Relaxed structures: LuPtP

Films of LuPtP with (11-20) faces were cut to different thicknesses. Each has the bulk's composition, and bare surfaces. The in-plane lattice was held at the bulk's, and all atoms relaxed.

LuPtP (P-6m2), relaxed in r2SCAN:
{"group": "P-6m2", "cell": {"a": 4.066, "c": 3.809}, "sites": [["Lu", "1a", 0, 0, 0], ["P", "1f", "2/3", "1/3", 0.5], ["Pt", "1d", "1/3", "2/3", 0.5]]}

LuPtP (P-6m2), relaxed in PBEsol:
{"group": "P-6m2", "cell": {"a": 4.053, "c": 3.749}, "sites": [["Lu", "1a", 0, 0, 0], ["P", "1f", "2/3", "1/3", 0.5], ["Pt", "1d", "1/3", "2/3", 0.5]]}

LuPtP (P-6m2), relaxed in r2SCAN+SOC:
{"group": "P-6m2", "cell": {"a": 4.058, "c": 3.808}, "sites": [["Lu", "1a", 0, 0, 0], ["P", "1f", "2/3", "1/3", 0.5], ["Pt", "1d", "1/3", "2/3", 0.5]]}

The (11-20) surface of LuPtP (P-6m2), 4.1 Å film, relaxed in r2SCAN:
6
Lattice="3.8093 0 0 0 7.0422 0 0 0 15.0264" pbc="T T F"
P 1.905 5.799 6.448
Pt 1.905 1.192 6.477
Lu 0 3.573 6.862
Lu 0 0.051 8.165
Pt 1.905 4.713 8.549
P 1.905 2.278 8.579

The (11-20) surface of LuPtP (P-6m2), 4.1 Å film, relaxed in PBEsol:
6
Lattice="3.7486 0 0 0 7.0198 0 0 0 15.0264" pbc="T T F"
P 1.874 5.786 6.447
Pt 1.874 1.187 6.476
Lu 0 3.556 6.845
Lu 0 0.046 8.182
P 1.874 2.276 8.58
Pt 1.874 4.697 8.55

The (11-20) surface of LuPtP (P-6m2), 4.1 Å film, relaxed in r2SCAN+SOC:
6
Lattice="3.808 0 0 0 7.0291 0 0 0 15.0264" pbc="T T F"
P 1.904 5.794 6.445
Pt 1.904 1.186 6.486
Lu 0 3.563 6.852
Lu 0 0.049 8.174
Pt 1.904 4.701 8.541
P 1.904 2.28 8.581

The (11-20) surface of LuPtP (P-6m2), 6.1 Å film, relaxed in r2SCAN:
9
Lattice="3.8093 0 0 0 7.0422 0 0 0 17.0529" pbc="T T F"
P 1.905 5.689 6.263
Pt 1.905 1.032 6.694
Lu 0 3.619 6.703
Lu 0 0.04 8.526
P 1.905 2.512 8.526
Pt 1.905 4.936 8.526
Lu 0 3.619 10.349
Pt 1.905 1.032 10.359
P 1.905 5.689 10.79

The (11-20) surface of LuPtP (P-6m2), 6.1 Å film, relaxed in PBEsol:
9
Lattice="3.7486 0 0 0 7.0198 0 0 0 17.0529" pbc="T T F"
P 1.874 5.685 6.278
Pt 1.874 1.039 6.681
Lu 0 3.582 6.715
Lu 0 0.049 8.526
P 1.874 2.5 8.526
Pt 1.874 4.92 8.526
Lu 0 3.582 10.338
Pt 1.874 1.039 10.372
P 1.874 5.685 10.775

The (11-20) surface of LuPtP (P-6m2), 6.1 Å film, relaxed in r2SCAN+SOC:
9
Lattice="3.808 0 0 0 7.0291 0 0 0 17.0529" pbc="T T F"
P 1.904 5.688 6.27
Pt 1.904 1.034 6.696
Lu 0 3.61 6.702
Lu 0 0.034 8.526
P 1.904 2.506 8.526
Pt 1.904 4.913 8.526
Pt 1.904 1.034 10.357
Lu 0 3.61 10.351
P 1.904 5.688 10.783

The (11-20) surface of LuPtP (P-6m2), 8.1 Å film, relaxed in r2SCAN:
12
Lattice="3.8093 0 0 0 7.0422 0 0 0 19.0793" pbc="T T F"
P 1.905 5.697 6.446
Pt 1.905 1.087 6.556
Lu 0 3.651 6.686
P 1.905 2.437 8.422
Lu 0 7.009 8.381
Pt 1.905 4.767 8.71
Pt 1.905 1.246 10.369
Lu 0 3.488 10.698
P 1.905 5.958 10.657
Lu 0 0.13 12.393
Pt 1.905 4.608 12.524
P 1.905 2.176 12.634

The (11-20) surface of LuPtP (P-6m2), 8.1 Å film, relaxed in PBEsol:
12
Lattice="3.7486 0 0 0 7.0198 0 0 0 19.0793" pbc="T T F"
P 1.874 5.695 6.449
Pt 1.874 1.084 6.563
Lu 0 3.611 6.687
P 1.874 2.426 8.438
Lu 0 7 8.406
Pt 1.874 4.754 8.69
Pt 1.874 1.244 10.39
P 1.874 5.936 10.642
Lu 0 3.49 10.673
Lu 0 0.101 12.392
Pt 1.874 4.593 12.516
P 1.874 2.185 12.63

The (11-20) surface of LuPtP (P-6m2), 8.1 Å film, relaxed in r2SCAN+SOC:
12
Lattice="3.808 0 0 0 7.0291 0 0 0 19.0793" pbc="T T F"
P 1.904 5.696 6.447
Pt 1.904 1.09 6.569
Lu 0 3.638 6.688
P 1.904 2.43 8.434
Lu 0 6.994 8.392
Pt 1.904 4.753 8.699
Pt 1.904 1.239 10.38
P 1.904 5.945 10.645
Lu 0 3.48 10.687
Lu 0 0.124 12.392
Pt 1.904 4.605 12.511
P 1.904 2.181 12.633

The (11-20) surface of LuPtP (P-6m2), 10.1 Å film, relaxed in r2SCAN:
15
Lattice="3.8093 0 0 0 7.0422 0 0 0 21.1058" pbc="T T F"
P 1.905 5.659 6.283
Pt 1.905 0.989 6.627
Lu 0 3.591 6.688
Lu 0 0.033 8.473
P 1.905 2.421 8.494
Pt 1.905 4.815 8.546
Pt 1.905 1.25 10.553
Lu 0 3.581 10.553
P 1.905 5.93 10.553
Lu 0 0.033 12.632
P 1.905 2.421 12.611
Pt 1.905 4.815 12.56
Lu 0 3.591 14.418
Pt 1.905 0.989 14.479
P 1.905 5.659 14.822

The (11-20) surface of LuPtP (P-6m2), 10.1 Å film, relaxed in PBEsol:
15
Lattice="3.7486 0 0 0 7.0198 0 0 0 21.1058" pbc="T T F"
P 1.874 5.654 6.289
Pt 1.874 0.986 6.634
Lu 0 3.522 6.701
Lu 0 0.051 8.513
P 1.874 2.421 8.505
Pt 1.874 4.812 8.53
Pt 1.874 1.251 10.553
Lu 0 3.581 10.553
P 1.874 5.906 10.553
Lu 0 0.051 12.593
P 1.874 2.421 12.601
Pt 1.874 4.812 12.575
Lu 0 3.522 14.405
Pt 1.874 0.986 14.472
P 1.874 5.654 14.817

The (11-20) surface of LuPtP (P-6m2), 10.1 Å film, relaxed in r2SCAN+SOC:
15
Lattice="3.808 0 0 0 7.0291 0 0 0 21.1058" pbc="T T F"
P 1.904 5.659 6.297
Pt 1.904 0.996 6.637
Lu 0 3.58 6.692
Lu 0 0.028 8.482
P 1.904 2.416 8.501
Pt 1.904 4.797 8.549
Pt 1.904 1.246 10.553
Lu 0 3.573 10.553
P 1.904 5.919 10.553
Lu 0 0.028 12.624
P 1.904 2.416 12.604
Pt 1.904 4.797 12.556
Lu 0 3.58 14.413
Pt 1.904 0.996 14.469
P 1.904 5.659 14.808
